Relaxed structures: PdAg2Cu3Sn2

In PdAg2Cu3Sn2, every Ag atom was replaced by In or Au. Each began in the structure of PdAg2Cu3Sn2, and the atoms and the lattice relaxed within its symmetry.

PdIn2Cu3Sn2 (Pm), held on the lattice of PdAg2Cu3Sn2, relaxed in PBE (VASP):
{"group": "Pm", "cell": {"a": 4.994, "b": 4.555, "c": 5.826, "beta": 90.61}, "sites": [["Cu", "1a", 0.8234, 0, 0.7289], ["Cu", "1a", 0.8502, 0, 0.2717], ["Cu", "1b", 0.153, 0.5, 0.2596], ["In", "1b", 0.1646, 0.5, 0.7285], ["In", "1b", 0.7077, 0.5, 0.9963], ["Pd", "1a", 0.3286, 0, 0.5054], ["Sn", "1a", 0.3167, 0, 0.0334], ["Sn", "1b", 0.6558, 0.5, 0.4763]]}
